Relaxed structures: MoSe2

In MoSe2, every Mo atom was replaced by Ti, Zr or Sn. Each began in the structure of MoSe2, and the atoms and the lattice relaxed within its symmetry.

MoSe2 (R3m), relaxed in LDA (VASP):
{"group": "R3m", "cell": {"a": 3.258, "c": 19.026}, "sites": [["Mo", "3a", 0, 0, 0], ["Se", "3a", 0, 0, 0.5795], ["Se", "3a", 0, 0, 0.7538]]}

MoSe2 (R3m), relaxed in optPBE-vdW (VASP):
{"group": "R3m", "cell": {"a": 3.346, "c": 20.105}, "sites": [["Mo", "3a", 0, 0, 0], ["Se", "3a", 0, 0, 0.5832], ["Se", "3a", 0, 0, 0.7501]]}

MoSe2 (R3m), relaxed in vdW-DF2 (SIESTA):
{"group": "R3m", "cell": {"a": 3.474, "c": 20.525}, "sites": [["Mo", "3a", 0, 0, 0], ["Se", "3a", 0, 0, 0.2501], ["Se", "3a", 0, 0, 0.4166]]}

TiSe2 (R3m), relaxed in LDA (VASP):
{"group": "R3m", "cell": {"a": 3.413, "c": 18.012}, "sites": [["Se", "3a", 0, 0, 0.2452], ["Se", "3a", 0, 0, 0.422], ["Ti", "3a", 0, 0, 0.9995]]}

TiSe2 (R3m), relaxed in vdW-DF2 (SIESTA):
{"group": "R3m", "cell": {"a": 3.636, "c": 19.881}, "sites": [["Se", "3a", 0, 0, 0.2508], ["Se", "3a", 0, 0, 0.416], ["Ti", "3a", 0, 0, 0.9998]]}

ZrSe2 (R3m), relaxed in r2SCAN+D3(BJ) (our DFT code):
{"group": "R3m", "cell": {"a": 3.69, "c": 19.431}, "sites": [["Se", "3a", 0, 0, 0.2473], ["Se", "3a", 0, 0, 0.4195], ["Zr", "3a", 0, 0, 0.9999]]}

ZrSe2 (R3m), relaxed in LDA (VASP):
{"group": "R3m", "cell": {"a": 3.623, "c": 18.603}, "sites": [["Se", "3a", 0, 0, 0.2435], ["Se", "3a", 0, 0, 0.4235], ["Zr", "3a", 0, 0, 0.9996]]}

ZrSe2 (R3m), relaxed in vdW-DF2 (SIESTA):
{"group": "R3m", "cell": {"a": 3.824, "c": 20.238}, "sites": [["Se", "3a", 0, 0, 0.2487], ["Se", "3a", 0, 0, 0.4182], ["Zr", "3a", 0, 0, 0.9999]]}

SnSe2 (R3m), unstable to distortion according to a learned potential, relaxed in r2SCAN+D3(BJ) (our DFT code):
{"group": "R3m", "cell": {"a": 3.783, "c": 18.145}, "sites": [["Se", "3a", 0, 0, 0.2395], ["Se", "3a", 0, 0, 0.4274], ["Sn", "3a", 0, 0, 0.9998]]}

SnSe2 (R3m), unstable to distortion according to a learned potential, relaxed in rVV10 (our DFT code) (doubtful: it relaxed to a cell whose proportions differ from the given one's by over 8%):
{"group": "R3m", "cell": {"a": 3.958, "c": 17.372}, "sites": [["Se", "3a", 0, 0, 0.2327], ["Se", "3a", 0, 0, 0.4351], ["Sn", "3a", 0, 0, 0.999]]}

SnSe2 (R3m), unstable to distortion according to a learned potential, relaxed in LDA (VASP) (doubtful: it relaxed to a cell whose proportions differ from the given one's by over 8%):
{"group": "R3m", "cell": {"a": 3.809, "c": 16.806}, "sites": [["Se", "3a", 0, 0, 0.2314], ["Se", "3a", 0, 0, 0.4363], ["Sn", "3a", 0, 0, 0.999]]}

SnSe2 (R3m), unstable to distortion according to a learned potential, relaxed in optPBE-vdW (VASP):
{"group": "R3m", "cell": {"a": 3.931, "c": 17.516}, "sites": [["Se", "3a", 0, 0, 0.2339], ["Se", "3a", 0, 0, 0.4336], ["Sn", "3a", 0, 0, 0.9992]]}

SnSe2 (R3m), unstable to distortion according to a learned potential, relaxed in vdW-DF2 (SIESTA) (doubtful: it relaxed to a cell whose proportions differ from the given one's by over 8%):
{"group": "R3m", "cell": {"a": 4.175, "c": 17.869}, "sites": [["Se", "3a", 0, 0, 0.2328], ["Se", "3a", 0, 0, 0.4352], ["Sn", "3a", 0, 0, 0.9987]]}

ZrSe2 (R3m), held on the lattice of MoSe2, relaxed in LDA (VASP):
{"group": "R3m", "cell": {"a": 3.258, "c": 19.027}, "sites": [["Se", "3a", 0, 0, 0.5706], ["Se", "3a", 0, 0, 0.7623], ["Zr", "3a", 0, 0, 0.0005]]}

ZrSe2 (R3m), held on the lattice of MoSe2, relaxed in vdW-DF2 (SIESTA):
{"group": "R3m", "cell": {"a": 3.474, "c": 20.529}, "sites": [["Se", "3a", 0, 0, 0.5786], ["Se", "3a", 0, 0, 0.7546], ["Zr", "3a", 0, 0, 0.0001]]}
